Trigonal Sb3Ga2PAs4 from first principles

Sb3Ga2PAs4 was derived from In3Ga2PAs4 (R3m; itself made from InAs by substitution) by replacing In by Sb.

Method
PBEsol: plane-wave DFT (VASP), gave the structure
PET-OMat-S: machine-learned potential, relaxed for itself

Computing times, on virtual CPUs of a shared server
Method | k-points | One run
PBEsol (VASP) | 8×8×8 | 3.1 min on 4 CPUs
TPSS (VASP) | 8×8×8 | 6.1 min on 6 CPUs
PET-OMat-S | n/a | under 1 s on 1 CPU
One run is the wall time to compute the 10-atom cell from scratch, at fixed geometry with those k-points, plus any analysis of its bands, orbitals and charges, which differs between methods.

An atom moved by 1.6 Å as the cell relaxed, so its bonds may not be those that it was built with. The cell's proportions changed by 51% as it relaxed. The density of states is a broadened average over interpolated bands, and can be 20% or more from the value at the Fermi level itself. The orbitals' densities at the program's own Fermi level add up to more than the PBEsol density of states. Two such values in three are over 10% too low, and some by half. The formation energy's elemental references include orthorhombic P.

Structure
Trigonal, R3m (No. 160, hexagonal axes), with a = 4.020 Å, c = 50.733 Å
P 3a (0, 0, 0.6874)
Ga 3a (0, 0, 0.7740), 3a (0, 0, 0.1716)
As 3a (0, 0, 0.9545), 3a (0, 0, 0.4232), 3a (0, 0, 0.8229), 3a (0, 0, 0.2207)
Sb 3a (0, 0, 0.3168), 3a (0, 0, 0.0471), 3a (0, 0, 0.5817)

Properties
Method | Formation energy (eV/atom) | Volume per atom (Å³) | Bulk modulus (GPa) | Density of states at E_F (states/eV per atom)
PBEsol | −0.068 | 23.66 | n/a | 0.10
PET-OMat-S | −0.063 | 25.14 | 44 | n/a

It has no band gap in PBEsol.

Stability
At 0 K, PET-OMat-S finds no imaginary vibration in a supercell of 40 atoms.